Computed properties of AcAg2BSe4 (I222)

AcAg2BSe4 was modelled from AcAg2BS4 (I222) by replacing S by Se.

Method
The geometry is from r2SCAN (our DFT code, 590 eV cutoff) under symmetry constraints. Values from the hybrid HSE06 (our DFT code), PBEsol (our DFT code) and the machine-learned potential SevenNet-0 follow a separate relaxation.

Computing times, on virtual CPUs of a shared AMD EPYC server
Method | k-points | One run
r2SCAN (our DFT code) | 6×6×6 | 2.7 min on 1 CPU
r2SCAN (VASP) | 6×6×6 | not given
PBEsol (our DFT code) | 6×6×6 | 1.7 min on 1 CPU
rSCAN (VASP) | 6×6×6 | not given
HSE06 (our DFT code) | 6×6×6 | 2.3 min on 12 CPUs
DD-PBE0 (our DFT code) | 3×3×3 | 78 s on 2 CPUs
SevenNet-0 | n/a | under 1 s on 1 CPU
One run is the wall time to compute the 8-atom cell from scratch, at fixed geometry with those k-points, plus any analysis of its bands, orbitals and charges, which differs between methods. One run of DD-PBE0 (our DFT code) leaves out the run for its permittivity.

Spin-orbit coupling is left out of the properties listed below, though the crystal holds Ac.

Structure
The crystal is orthorhombic (I222). Its primitive cell in extended XYZ format, in Å:
8
Lattice="-3.4361 3.8604 -3.4739 3.4361 3.8604 3.4739 3.4361 -3.8604 -3.4739" pbc="T T T"
B 0 0 -3.474
Se 1.236 1.144 -2.264
Se 2.2 5.005 -1.21
Se 1.236 -1.144 -4.684
Se 2.2 2.716 1.21
Ag 0 1.57 0
Ag 0 6.151 0
Ac 3.436 0 0

B has 4 Se at 2.07 Å.

Properties
Property | Method and value
Band gap (eV) | r2SCAN gives 0.49, HSE06 gives 1.07, PBEsol gives 0.00
Formation energy (eV/atom) | r2SCAN gives −0.859, HSE06 gives −0.858, PBEsol gives −0.710, SevenNet-0 gives −0.716
Volume per atom (Å³) | r2SCAN gives 23.04, HSE06 gives 23.04, PBEsol gives 22.07, SevenNet-0 gives 23.36
Bulk modulus (GPa) | PBEsol gives 66, SevenNet-0 gives 52
Harmonic-mean electron mass (m_e) | r2SCAN gives 0.481
Harmonic-mean hole mass (m_e) | r2SCAN gives 0.36
Shear modulus (GPa) | PBEsol gives 24, SevenNet-0 gives 18

In r2SCAN the gap is direct; the valence edge is mainly Se p and Ag d. VdW-DF2 in the program VASP disagrees on the volume per atom, giving 25.65 Å³.

Stability
At 0 K, PBEsol finds no imaginary vibration at the zone centre.